Relaxed structures: PbSnS2

One point defect at a time was put into PbSnS2: Pb-on-S antisite (5-fold site); Pb vacancy; S-on-Pb antisite. The perfect cell has 24 atoms. Its lattice was held, and the atoms relaxed.

A neutral Pb-on-S antisite (5-fold site) in PbSnS2 (Amm2), 24-atom cell, relaxed in r2SCAN (VASP):
{"group": "Imm2", "cell": {"a": 8.336, "b": 12.392, "c": 11.859}, "sites": [["Pb", "2a", 0, 0, 0.5982], ["Pb", "2a", 0, 0, 0.8678], ["Pb", "2b", 0, 0.5, 0.3806], ["Pb", "4d", 0, 0.162, 0.3781], ["Pb", "4d", 0, 0.3357, 0.8811], ["S", "2b", 0, 0.5, 0.151], ["S", "4c", 0.2494, 0, 0.3376], ["S", "4d", 0, 0.1625, 0.1348], ["S", "4d", 0, 0.3313, 0.6473], ["S", "8e", 0.2492, 0.3296, 0.3556], ["Sn", "4c", 0.2474, 0, 0.1246], ["Sn", "8e", 0.2436, 0.3233, 0.1432]]}

A neutral Pb-on-S antisite (5-fold site) in PbSnS2 (Amm2), 24-atom cell, relaxed in PBEsol (VASP):
{"group": "Imm2", "cell": {"a": 8.25, "b": 12.218, "c": 11.447}, "sites": [["Pb", "2a", 0, 0, 0.6028], ["Pb", "2a", 0, 0, 0.879], ["Pb", "2b", 0, 0.5, 0.3832], ["Pb", "4d", 0, 0.1643, 0.381], ["Pb", "4d", 0, 0.3361, 0.8848], ["S", "2b", 0, 0.5, 0.1431], ["S", "4c", 0.2493, 0, 0.3424], ["S", "4d", 0, 0.1627, 0.13], ["S", "4d", 0, 0.3327, 0.6415], ["S", "8e", 0.2492, 0.3304, 0.3589], ["Sn", "4c", 0.2475, 0.5, 0.622], ["Sn", "8e", 0.2399, 0.3238, 0.1382]]}

A neutral Pb-on-S antisite (5-fold site) in PbSnS2 (Amm2), 24-atom cell, relaxed in LDA (CP2K):
{"group": "Imm2", "cell": {"a": 8.157, "b": 12.12, "c": 11.301}, "sites": [["Pb", "2a", 0, 0, 0.6021], ["Pb", "2a", 0, 0, 0.8754], ["Pb", "2b", 0, 0.5, 0.384], ["Pb", "4d", 0, 0.1639, 0.3792], ["Pb", "4d", 0, 0.3357, 0.884], ["S", "2b", 0, 0.5, 0.1447], ["S", "4c", 0.2499, 0, 0.3431], ["S", "4d", 0, 0.1622, 0.1305], ["S", "4d", 0, 0.3312, 0.6429], ["S", "8e", 0.2486, 0.3306, 0.3598], ["Sn", "4c", 0.2491, 0.5, 0.6214], ["Sn", "8e", 0.2412, 0.3264, 0.1381]]}

A neutral Pb vacancy in PbSnS2 (Amm2), 24-atom cell, relaxed in r2SCAN (VASP):
{"group": "Imm2", "cell": {"a": 8.336, "b": 12.392, "c": 11.859}, "sites": [["Pb", "2a", 0, 0, 0.3854], ["Pb", "4d", 0, 0.1709, 0.8783], ["Pb", "4d", 0, 0.3322, 0.3723], ["S", "2a", 0, 0, 0.1394], ["S", "2b", 0, 0.5, 0.6187], ["S", "4c", 0.2409, 0, 0.8344], ["S", "4d", 0, 0.1945, 0.6402], ["S", "4d", 0, 0.3435, 0.1348], ["S", "8e", 0.2451, 0.1673, 0.3545], ["Sn", "4c", 0.2247, 0.5, 0.1233], ["Sn", "8e", 0.2337, 0.344, 0.6477]]}

A neutral Pb vacancy in PbSnS2 (Amm2), 24-atom cell, relaxed in PBEsol (VASP):
{"group": "Imm2", "cell": {"a": 8.25, "b": 12.218, "c": 11.447}, "sites": [["Pb", "2b", 0, 0.5, 0.3867], ["Pb", "4d", 0, 0.1679, 0.3774], ["Pb", "4d", 0, 0.3293, 0.8829], ["S", "2a", 0, 0, 0.6142], ["S", "2b", 0, 0.5, 0.1354], ["S", "4c", 0.2435, 0.5, 0.8401], ["S", "4d", 0, 0.1617, 0.1302], ["S", "4d", 0, 0.3152, 0.6353], ["S", "8e", 0.2475, 0.3338, 0.3588], ["Sn", "4c", 0.2303, 0, 0.1209], ["Sn", "8e", 0.238, 0.1595, 0.6434]]}

A neutral Pb vacancy in PbSnS2 (Amm2), 24-atom cell, relaxed in LDA (CP2K):
{"group": "Imm2", "cell": {"a": 8.157, "b": 12.12, "c": 11.301}, "sites": [["Pb", "2b", 0, 0.5, 0.3858], ["Pb", "4d", 0, 0.1687, 0.3753], ["Pb", "4d", 0, 0.3307, 0.8822], ["S", "2a", 0, 0, 0.6123], ["S", "2b", 0, 0.5, 0.1364], ["S", "4c", 0.2431, 0.5, 0.8409], ["S", "4d", 0, 0.1616, 0.1298], ["S", "4d", 0, 0.3162, 0.6366], ["S", "8e", 0.2469, 0.3333, 0.3599], ["Sn", "4c", 0.2328, 0, 0.1205], ["Sn", "8e", 0.2381, 0.1595, 0.6435]]}

A neutral S-on-Pb antisite in PbSnS2 (Amm2), 24-atom cell, spin-polarized, relaxed in r2SCAN (VASP):
{"group": "Imm2", "cell": {"a": 8.336, "b": 12.392, "c": 11.859}, "sites": [["Pb", "2b", 0, 0.5, 0.3771], ["Pb", "4d", 0, 0.1681, 0.3829], ["Pb", "4d", 0, 0.3315, 0.8758], ["S", "2a", 0, 0, 0.6632], ["S", "2a", 0, 0, 0.8271], ["S", "2b", 0, 0.5, 0.1461], ["S", "4c", 0.2444, 0.5, 0.8427], ["S", "4d", 0, 0.1722, 0.1459], ["S", "4d", 0, 0.336, 0.6427], ["S", "8e", 0.2394, 0.3264, 0.3488], ["Sn", "4c", 0.2377, 0.5, 0.6305], ["Sn", "8e", 0.233, 0.3246, 0.1376]]}

A neutral S-on-Pb antisite in PbSnS2 (Amm2), 24-atom cell, spin-polarized, relaxed in PBEsol (VASP) (doubtful):
{"group": "Imm2", "cell": {"a": 8.25, "b": 12.218, "c": 11.447}, "sites": [["Pb", "2a", 0, 0, 0.3805], ["Pb", "4d", 0, 0.1674, 0.8796], ["Pb", "4d", 0, 0.3299, 0.3848], ["S", "2a", 0, 0, 0.1391], ["S", "2b", 0, 0.5, 0.6605], ["S", "2b", 0, 0.5, 0.8325], ["S", "4c", 0.2457, 0, 0.8482], ["S", "4d", 0, 0.1661, 0.6368], ["S", "4d", 0, 0.3315, 0.139], ["S", "8e", 0.2429, 0.1712, 0.354], ["Sn", "4c", 0.2483, 0, 0.6275], ["Sn", "8e", 0.24, 0.1734, 0.1349]]}
